Relaxed structures: Ga2Al2P3Sb

Shear strain was applied to Ga2Al2P3Sb between [0001] and [1-100]. The strain is the decrease of the right angle between them, in hundredths of a radian. Indices refer to the conventional cell of the ordered crystal (R3m). Only the atoms relaxed in the strained cells.

Ga2Al2P3Sb (R3m), relaxed in HSE06 (our DFT code):
{"group": "R3m", "cell": {"a": 3.985, "c": 39.207}, "sites": [["Al", "3a", 0, 0, 0.502], ["Al", "3a", 0, 0, 0.7563], ["Ga", "3a", 0, 0, 0.2482], ["Ga", "3a", 0, 0, 0.9943], ["P", "3a", 0, 0, 0.3087], ["P", "3a", 0, 0, 0.5624], ["P", "3a", 0, 0, 0.8166], ["Sb", "3a", 0, 0, 0.0615]]}

Ga2Al2P3Sb (R3m), relaxed in LDA (CP2K):
{"group": "R3m", "cell": {"a": 3.944, "c": 38.771}, "sites": [["Al", "3a", 0, 0, 0.244], ["Al", "3a", 0, 0, 0.4979], ["Ga", "3a", 0, 0, 0.0058], ["Ga", "3a", 0, 0, 0.7517], ["P", "3a", 0, 0, 0.1834], ["P", "3a", 0, 0, 0.4374], ["P", "3a", 0, 0, 0.6913], ["Sb", "3a", 0, 0, 0.9386]]}

Ga2Al2P3Sb (R3m), +2.25% shear strain between [0001] and [1-100], relaxed in HSE06 (our DFT code):
{"group": "Cm", "cell": {"a": 6.903, "b": 3.985, "c": 13.221, "beta": 98.73}, "sites": [["Al", "2a", 0.0027, 0.5, 0.506], ["Al", "2a", 0.2559, 0.5, 0.2688], ["Ga", "2a", 0.2476, 0, 0.7446], ["Ga", "2a", 0.4914, 0.5, 0.9828], ["P", "2a", 0.0631, 0.5, 0.6873], ["P", "2a", 0.3071, 0, 0.9261], ["P", "2a", 0.3186, 0.5, 0.4499], ["Sb", "2a", 0.0636, 0, 0.1845]]}

Ga2Al2P3Sb (R3m), +2.25% shear strain between [0001] and [1-100], relaxed in PBEsol (our DFT code):
{"group": "Cm", "cell": {"a": 6.88, "b": 3.972, "c": 13.182, "beta": 98.73}, "sites": [["Al", "2a", 0.0032, 0.5, 0.5065], ["Al", "2a", 0.2575, 0.5, 0.269], ["Ga", "2a", 0.2473, 0, 0.7449], ["Ga", "2a", 0.4893, 0.5, 0.9819], ["P", "2a", 0.0632, 0.5, 0.6881], ["P", "2a", 0.3052, 0, 0.926], ["P", "2a", 0.3192, 0.5, 0.4505], ["Sb", "2a", 0.065, 0, 0.1832]]}

Ga2Al2P3Sb (R3m), +2.25% shear strain between [0001] and [1-100], relaxed in r2SCAN (our DFT code):
{"group": "Cm", "cell": {"a": 6.9, "b": 3.984, "c": 13.214, "beta": 98.73}, "sites": [["Al", "2a", 0.0029, 0.5, 0.5063], ["Al", "2a", 0.2561, 0.5, 0.2687], ["Ga", "2a", 0.2476, 0, 0.7449], ["Ga", "2a", 0.4911, 0.5, 0.9825], ["P", "2a", 0.0632, 0.5, 0.6877], ["P", "2a", 0.3068, 0, 0.926], ["P", "2a", 0.3187, 0.5, 0.45], ["Sb", "2a", 0.0637, 0, 0.184]]}

Ga2Al2P3Sb (R3m), +2.25% shear strain between [0001] and [1-100], relaxed in LDA (CP2K):
{"group": "Cm", "cell": {"a": 6.832, "b": 3.944, "c": 13.073, "beta": 98.74}, "sites": [["Al", "2a", 0.003, 0.5, 0.5062], ["Al", "2a", 0.2564, 0.5, 0.2682], ["Ga", "2a", 0.2476, 0, 0.7449], ["Ga", "2a", 0.4904, 0.5, 0.9826], ["P", "2a", 0.0633, 0.5, 0.6878], ["P", "2a", 0.3063, 0, 0.9263], ["P", "2a", 0.3189, 0.5, 0.4499], ["Sb", "2a", 0.0642, 0, 0.1842]]}

Ga2Al2P3Sb (R3m), +4.5% shear strain between [0001] and [1-100], relaxed in HSE06 (our DFT code):
{"group": "Cm", "cell": {"a": 6.904, "b": 3.985, "c": 13.172, "beta": 97.47}, "sites": [["Al", "2a", 0.0034, 0.5, 0.506], ["Al", "2a", 0.2557, 0.5, 0.2688], ["Ga", "2a", 0.247, 0, 0.7446], ["Ga", "2a", 0.4884, 0.5, 0.9829], ["P", "2a", 0.0638, 0.5, 0.6873], ["P", "2a", 0.3055, 0, 0.9261], ["P", "2a", 0.3205, 0.5, 0.4499], ["Sb", "2a", 0.0657, 0, 0.1844]]}

Ga2Al2P3Sb (R3m), +4.5% shear strain between [0001] and [1-100], relaxed in PBEsol (our DFT code):
{"group": "Cm", "cell": {"a": 6.881, "b": 3.972, "c": 13.134, "beta": 97.47}, "sites": [["Al", "2a", 0.0042, 0.5, 0.5065], ["Al", "2a", 0.2574, 0.5, 0.2691], ["Ga", "2a", 0.2467, 0, 0.7449], ["Ga", "2a", 0.4856, 0.5, 0.9819], ["P", "2a", 0.064, 0.5, 0.6881], ["P", "2a", 0.303, 0, 0.9261], ["P", "2a", 0.3216, 0.5, 0.4504], ["Sb", "2a", 0.0675, 0, 0.183]]}

Ga2Al2P3Sb (R3m), +4.5% shear strain between [0001] and [1-100], relaxed in r2SCAN (our DFT code):
{"group": "Cm", "cell": {"a": 6.902, "b": 3.984, "c": 13.165, "beta": 97.48}, "sites": [["Al", "2a", 0.0036, 0.5, 0.5063], ["Al", "2a", 0.2563, 0.5, 0.2687], ["Ga", "2a", 0.247, 0, 0.7449], ["Ga", "2a", 0.4878, 0.5, 0.9826], ["P", "2a", 0.0638, 0.5, 0.6877], ["P", "2a", 0.3048, 0, 0.926], ["P", "2a", 0.3206, 0.5, 0.4499], ["Sb", "2a", 0.0662, 0, 0.1839]]}

Ga2Al2P3Sb (R3m), +4.5% shear strain between [0001] and [1-100], relaxed in LDA (CP2K):
{"group": "Cm", "cell": {"a": 6.833, "b": 3.944, "c": 13.025, "beta": 97.48}, "sites": [["Al", "2a", 0.0039, 0.5, 0.5062], ["Al", "2a", 0.2565, 0.5, 0.2682], ["Ga", "2a", 0.2468, 0, 0.7449], ["Ga", "2a", 0.487, 0.5, 0.9826], ["P", "2a", 0.0639, 0.5, 0.6879], ["P", "2a", 0.3041, 0, 0.9263], ["P", "2a", 0.3211, 0.5, 0.4499], ["Sb", "2a", 0.0668, 0, 0.184]]}

Ga2Al2P3Sb (R3m), +6.75% shear strain between [0001] and [1-100], relaxed in HSE06 (our DFT code):
{"group": "Cm", "cell": {"a": 6.906, "b": 3.985, "c": 13.125, "beta": 96.21}, "sites": [["Al", "2a", 0.0041, 0.5, 0.506], ["Al", "2a", 0.2554, 0.5, 0.2689], ["Ga", "2a", 0.2464, 0, 0.7446], ["Ga", "2a", 0.4855, 0.5, 0.9831], ["P", "2a", 0.0645, 0.5, 0.6872], ["P", "2a", 0.3039, 0, 0.9261], ["P", "2a", 0.3225, 0.5, 0.4498], ["Sb", "2a", 0.0678, 0, 0.1843]]}

Ga2Al2P3Sb (R3m), +6.75% shear strain between [0001] and [1-100], relaxed in PBEsol (our DFT code):
{"group": "Cm", "cell": {"a": 6.884, "b": 3.972, "c": 13.087, "beta": 96.21}, "sites": [["Al", "2a", 0.0052, 0.5, 0.5065], ["Al", "2a", 0.2575, 0.5, 0.2692], ["Ga", "2a", 0.246, 0, 0.7449], ["Ga", "2a", 0.4819, 0.5, 0.982], ["P", "2a", 0.0647, 0.5, 0.6881], ["P", "2a", 0.3006, 0, 0.9261], ["P", "2a", 0.324, 0.5, 0.4504], ["Sb", "2a", 0.0701, 0, 0.1828]]}

Ga2Al2P3Sb (R3m), +6.75% shear strain between [0001] and [1-100], relaxed in r2SCAN (our DFT code):
{"group": "Cm", "cell": {"a": 6.904, "b": 3.984, "c": 13.118, "beta": 96.21}, "sites": [["Al", "2a", 0.0043, 0.5, 0.5063], ["Al", "2a", 0.2563, 0.5, 0.2688], ["Ga", "2a", 0.2463, 0, 0.7449], ["Ga", "2a", 0.4847, 0.5, 0.9827], ["P", "2a", 0.0644, 0.5, 0.6876], ["P", "2a", 0.3029, 0, 0.926], ["P", "2a", 0.3226, 0.5, 0.4499], ["Sb", "2a", 0.0687, 0, 0.1837]]}

Ga2Al2P3Sb (R3m), +6.75% shear strain between [0001] and [1-100], relaxed in LDA (CP2K):
{"group": "Cm", "cell": {"a": 6.835, "b": 3.944, "c": 12.978, "beta": 96.22}, "sites": [["Al", "2a", 0.0048, 0.5, 0.5062], ["Al", "2a", 0.2565, 0.5, 0.2683], ["Ga", "2a", 0.2461, 0, 0.7449], ["Ga", "2a", 0.4835, 0.5, 0.9827], ["P", "2a", 0.0646, 0.5, 0.6878], ["P", "2a", 0.302, 0, 0.9264], ["P", "2a", 0.3233, 0.5, 0.4498], ["Sb", "2a", 0.0692, 0, 0.1838]]}
